Relaxed structures: Mg3Cd4HgSe8

In Mg3Cd4HgSe8, every Se atom was replaced by S or Te. Each began in the structure of Mg3Cd4HgSe8, and the atoms and the lattice relaxed within its symmetry.

Mg3Cd4HgS8 (Pm), held on the lattice of Mg3Cd4HgSe8, relaxed in LDA (VASP):
{"group": "Pm", "cell": {"a": 7.307, "b": 4.243, "c": 13.783, "beta": 90.02}, "sites": [["Cd", "1a", 0.3326, 0, 0.7464], ["Cd", "1a", 0.3341, 0, 0.2521], ["Cd", "1a", 0.6677, 0, 0.0013], ["Cd", "1a", 0.6691, 0, 0.4998], ["Hg", "1b", 0.1645, 0.5, 0.0004], ["Mg", "1b", 0.1671, 0.5, 0.4994], ["Mg", "1b", 0.8319, 0.5, 0.2507], ["Mg", "1b", 0.8332, 0.5, 0.7483], ["S", "1a", 0.3293, 0, 0.4419], ["S", "1a", 0.3346, 0, 0.9363], ["S", "1a", 0.672, 0, 0.1912], ["S", "1a", 0.673, 0, 0.6894], ["S", "1b", 0.1609, 0.5, 0.6846], ["S", "1b", 0.162, 0.5, 0.1916], ["S", "1b", 0.829, 0.5, 0.9342], ["S", "1b", 0.839, 0.5, 0.436]]}
